Relaxed structures: Ga2SeS

One point defect at a time was put into Ga2SeS: Ga vacancy (next to 1 Ga and 3 S); Se-on-Ga antisite (next to 1 Ga and 3 S); S-on-Se antisite. The perfect cell has 32 atoms. Its lattice was held, and the atoms relaxed.

A neutral Ga vacancy (next to 1 Ga and 3 S) in Ga2SeS (P-6m2), 32-atom cell, spin-polarized, relaxed in PBE+D3(BJ) (GPAW):
{"group": "P3m1", "cell": {"a": 7.386, "c": 15.704}, "sites": [["Ga", "1a", 0, 0, 0.8668], ["Ga", "1c", "2/3", "1/3", 0.4186], ["Ga", "1c", "2/3", "1/3", 0.5748], ["Ga", "3d", 0.016, 0.508, 0.0964], ["Ga", "3d", 0.1657, 0.3314, 0.4192], ["Ga", "3d", 0.1676, 0.3353, 0.5762], ["Ga", "3d", 0.5067, 0.0134, 0.9368], ["S", "1c", "2/3", "1/3", 0.1483], ["S", "1c", "2/3", "1/3", 0.8583], ["S", "3d", 0.1541, 0.3081, 0.1374], ["S", "3d", 0.1759, 0.3519, 0.8575], ["Se", "1a", 0, 0, 0.3405], ["Se", "1a", 0, 0, 0.6548], ["Se", "3d", 0.0012, 0.5006, 0.342], ["Se", "3d", 0.5006, 0.0013, 0.6543]]}

A neutral Se-on-Ga antisite (next to 1 Ga and 3 S) in Ga2SeS (P-6m2), 32-atom cell, spin-polarized, relaxed in PBE+D3(BJ) (GPAW):
32
Lattice="7.386 0 0 -3.693 6.3965 0 0 0 15.7037" pbc="T T T"
Se 3.817 5.907 0.874
Ga 3.611 0.062 1.251
Ga 1.805 3.143 1.265
Ga -1.714 3.257 1.355
S 1.94 5.413 2.033
S 0.062 2.075 2.339
S 3.727 2.196 2.283
S -1.16 5.064 2.705
Se -0.006 0.026 5.41
Se 1.825 3.246 5.412
Se 5.518 3.224 5.446
Se 3.693 0.071 5.469
Ga -0.007 2.158 6.637
Ga -1.856 5.368 6.642
Ga 3.661 2.201 6.677
Ga 1.846 5.368 6.653
Ga -0.018 2.169 9.087
Ga 3.658 2.192 9.115
Ga -1.868 5.365 9.088
Ga 1.824 5.36 9.1
Se -0.022 0.037 10.314
Se 3.668 0.045 10.309
Se -1.86 3.238 10.32
Se 1.808 3.238 10.344
S -0.126 2.157 13.429
S -1.968 5.341 13.39
S 1.589 5.281 13.372
S 3.635 2.186 13.458
Ga 3.459 6.361 14.209
Ga 3.517 0.057 14.501
Ga 1.755 3.175 14.521
Ga 5.454 3.256 14.595

A neutral S-on-Se antisite in Ga2SeS (P-6m2), 32-atom cell, relaxed in PBE+D3(BJ) (GPAW):
{"group": "P3m1", "cell": {"a": 7.386, "c": 15.704}, "sites": [["Ga", "1a", 0, 0, 0.0777], ["Ga", "1a", 0, 0, 0.9213], ["Ga", "1c", "2/3", "1/3", 0.4229], ["Ga", "1c", "2/3", "1/3", 0.5785], ["Ga", "3d", 0.0002, 0.5001, 0.0778], ["Ga", "3d", 0.0004, 0.5002, 0.9214], ["Ga", "3d", 0.1646, 0.3291, 0.5791], ["Ga", "3d", 0.1661, 0.3323, 0.4232], ["S", "1a", 0, 0, 0.6475], ["S", "1c", "2/3", "1/3", 0.145], ["S", "1c", "2/3", "1/3", 0.8546], ["S", "3d", 0.1666, 0.3331, 0.8541], ["S", "3d", 0.1666, 0.3333, 0.1451], ["Se", "1a", 0, 0, 0.3445], ["Se", "3d", 0.0005, 0.5002, 0.3454], ["Se", "3d", 0.5001, 0.0003, 0.6566]]}
